Trigonal Hf3MoAl2N2 from first principles

Hf3MoAl2N2 was derived from Ti3MoAl2N2 (P3m1; itself made from Ti2AlN by substitution) by replacing Ti by Hf.

We optimised the atoms and lattice with plane-wave PBEsol, keeping the symmetry. For comparison we relaxed it with the machine-learned potential MACE-MPA-0.

Computing times, on virtual CPUs of a shared Intel Xeon (Granite Rapids) server
Method | k-points | One run
PBEsol | 13×13×3 | 96 s on 1 CPU
r2SCAN | 13×13×3 | 2.8 min on 2 CPUs
MACE-MPA-0 | n/a | under 1 s on 1 CPU
One run is the wall time to compute the 8-atom cell from scratch, at fixed geometry with those k-points, plus any analysis of its bands, orbitals and charges, which differs between methods.

The density of states is a broadened average over interpolated bands, and can be 20% or more from the value at the Fermi level itself.

Formation energy (eV/atom): PBEsol gives −0.940, MACE-MPA-0 gives −0.864
Volume per atom (Å³): PBEsol gives 14.77, MACE-MPA-0 gives 14.97
Bulk modulus (GPa): MACE-MPA-0 gives 153
Density of states at E_F (states/eV per atom): PBEsol gives 0.33

It has no band gap in PBEsol, and the states at the Fermi level are mainly Hf d and Mo d.

At 0 K, MACE-MPA-0 finds no imaginary vibration in a supercell of 32 atoms.

The crystal is trigonal (P3m1). Its primitive cell in JSON:
{"lattice_angstrom": [[3.1353, 0.0, 0.0], [-1.5677, 2.7153, 0.0], [0.0, 0.0, 13.8805]], "species": ["N", "N", "Al", "Al", "Hf", "Hf", "Hf", "Mo"], "fractional": [[0.3333, 0.6667, 0.9913], [0.3333, 0.6667, 0.5028], [0.6667, 0.3333, 0.7619], [0.0, 0.0, 0.2461], [0.6667, 0.3333, 0.0801], [0.0, 0.0, 0.5952], [0.6667, 0.3333, 0.4106], [0.0, 0.0, 0.912]]}